Orthorhombic Li9Sb2As from first principles

Li9Sb2As was modelled from Cu3P (P-3m1) by replacing Cu by Li, then replacing P by Sb, then replacing 33.3% of the Sb by As in an ordered pattern.

Method
PBEsol: plane-wave DFT (GPAW), gave the structure
MACE-MPA-0: machine-learned potential, relaxed for itself

Computing times, on virtual CPUs of a shared server
Method | k-points | One run
PBEsol (GPAW) | 3×3×3 | 4.9 min on 2 CPUs
MACE-MPA-0 | n/a | under 1 s on 1 CPU
One run is the wall time to compute the 24-atom cell from scratch, at fixed geometry with those k-points, plus any analysis of its bands, orbitals and charges, which differs between methods.

Properties
Property | Method and value
Band gap (eV) | PBEsol gives 0.46
Formation energy (eV/atom) | PBEsol gives −0.651, MACE-MPA-0 gives −0.644
Volume per atom (Å³) | PBEsol gives 18.27, MACE-MPA-0 gives 18.56
Bulk modulus (GPa) | MACE-MPA-0 gives 33
Harmonic-mean electron mass (m_e) | PBEsol gives 0.275
Harmonic-mean hole mass (m_e) | PBEsol gives 0.45

In PBEsol the gap is direct in this ordered cell; the valence edge is mainly Sb p and As p; the conduction edge is mainly Li p.

Stability
At 0 K, MACE-MPA-0 finds no imaginary vibration at the zone centre. Its PBEsol energy of mixing from Li3Sb and Li3As in the P63/mmc structure is +7 meV/atom.

Structure
Orthorhombic, Cmcm (No. 63), with a = 13.662 Å, b = 7.901 Å, c = 8.122 Å
Sb 8g (0.3337, 0.333, 1/4)
As 4c (0, 0.334, 1/4)
Li 16h (0.1646, 0.169, 0.089), 8f (0, 0.664, 0.080), 8g (0.1598, 0.494, 1/4), 4c (0, 0.013, 1/4)